Relaxed structures: SnF2

Films of SnF2 with (001) faces were cut to different thicknesses. Each has the bulk's composition, and bare surfaces. The in-plane lattice was held at the bulk's, and all atoms relaxed.

SnF2 (P212121), relaxed in PBEsol (GPAW):
{"group": "P2_12_12_1", "cell": {"a": 5.039, "b": 5.059, "c": 8.249}, "sites": [["F", "4a", 0.0074, 0.3624, 0.0458], ["F", "4a", 0.1106, 0.7462, 0.7967], ["Sn", "4a", 0.2359, 0.9864, 0.1248]]}

The (001) surface of SnF2 (P212121), 8.2 Å film, relaxed in PBEsol (GPAW):
12
Lattice="5.0403 0 0 0 5.0579 0 0 0 20.3293" pbc="T T F"
Sn 1.073 2.556 6.67
F 4.689 0.886 7.121
F 2.59 4.145 7.103
F 2.154 1.633 8.175
F 0.065 3.423 8.262
Sn 3.613 0.002 8.66
Sn 1.428 2.531 11.669
F 4.975 0.894 12.068
F 2.886 4.162 12.154
F 2.45 1.616 13.226
F 0.351 3.415 13.208
Sn 3.968 0.027 13.659

The (001) surface of SnF2 (P212121), 12.3 Å film, relaxed in PBEsol (GPAW):
18
Lattice="5.0403 0 0 0 5.0579 0 0 0 24.4162" pbc="T T F"
Sn 1.087 2.438 6.24
F 2.632 4.025 6.623
F 4.766 0.736 6.746
F 2.238 1.533 7.704
F 0.115 3.293 7.859
Sn 3.615 4.905 8.226
Sn 1.752 2.47 11.224
F 0.155 0.884 11.52
F 3.003 4.237 11.806
F 0.483 3.35 12.61
F 2.675 1.645 12.896
Sn 4.272 0.059 13.192
Sn 1.095 2.682 16.19
F 2.635 4.294 16.557
F 4.758 0.996 16.712
F 2.246 1.793 17.67
F 0.112 3.562 17.793
Sn 3.607 0.091 18.176

The (001) surface of SnF2 (P212121), 16.3 Å film, relaxed in PBEsol (GPAW):
24
Lattice="5.0403 0 0 0 5.0579 0 0 0 28.5032" pbc="T T F"
Sn 0.834 2.52 5.981
F 2.423 4.069 6.346
F 4.542 0.795 6.489
F 2.006 1.587 7.409
F 4.943 3.361 7.633
Sn 3.376 4.966 7.96
Sn 1.62 2.531 10.85
F 0.004 0.95 11.112
F 2.846 4.31 11.455
F 0.323 3.41 12.212
F 2.518 1.711 12.539
Sn 4.146 0.139 12.808
Sn 0.894 2.668 15.695
F 2.522 4.24 15.964
F 4.717 0.881 16.291
F 2.194 1.781 17.048
F 5.036 3.479 17.392
Sn 3.421 0.003 17.654
Sn 1.664 2.437 20.544
F 0.097 0.832 20.87
F 3.034 4.116 21.094
F 0.499 3.324 22.014
F 2.617 1.54 22.157
Sn 4.206 5.049 22.523
